Computed properties of Zn2GaGe (Pmma)

This crystal was modelled from Zn2GaAl (Pmma) by replacing Al by Ge.

Our DFT code relaxed the cell in PBEsol, with our DFT code's soft PAW datasets, plane waves to 420 eV, Gaussian smearing of 0.1 eV. A copy was also relaxed with the machine-learned potential MACE-MPA-0 and r2SCAN (VASP).

Computing times, on virtual CPUs of a shared AMD EPYC server
Method | k-points | One run
PBEsol (our DFT code) | 9×9×5 | 39 s on 1 CPU
MS-PBEl (VASP) | 9×9×5 | not given
r2SCAN (VASP) | 9×9×5 | not given
HSE06 (our DFT code) | 7×7×4 | 46 s on 4 CPUs
HISS (our DFT code) | 7×7×4 | 46 s on 4 CPUs
MACE-MPA-0 | n/a | under 1 s on 1 CPU
One run is the wall time to compute the 8-atom cell from scratch, at fixed geometry with those k-points, plus any analysis of its bands, orbitals and charges, which differs between methods.

A machine-learned potential finds that this structure, once disturbed, distorts and gains at least 10 meV per atom. The density of states is a broadened average over interpolated bands, and can be 20% or more from the value at the Fermi level itself.

data_Zn2GaGe
_symmetry_space_group_name_H-M 'Pmma'
_symmetry_Int_Tables_number 51
_cell_length_a 3.967
_cell_length_b 3.863
_cell_length_c 8.519
_cell_angle_alpha 90
_cell_angle_beta 90
_cell_angle_gamma 90
loop_
_atom_site_label
_atom_site_fract_x
_atom_site_fract_y
_atom_site_fract_z
Ge1 0.25 0.5 0.6639
Zn1 0.75 0 0.1046
Zn2 0.25 0.5 0.1123
Ga1 0.25 0 0.3743

At 0 K, PBEsol finds it unstable, with imaginary vibration at the zone centre (down to 41i cm⁻¹). In PBEsol it is unstable against its elements.

Formation energy (eV/atom): PBEsol gives 0.096, MACE-MPA-0 gives 0.073, r2SCAN gives 0.183
Volume per atom (Å³): PBEsol gives 16.32, MACE-MPA-0 gives 17.65, r2SCAN gives 16.86
Density of states at E_F (states/eV per atom): PBEsol gives 0.33, r2SCAN gives 0.35
Highest phonon at Γ (cm⁻¹): PBEsol gives 172, MACE-MPA-0 gives 153

It has no band gap in PBEsol. It has none in HSE06 or HISS either.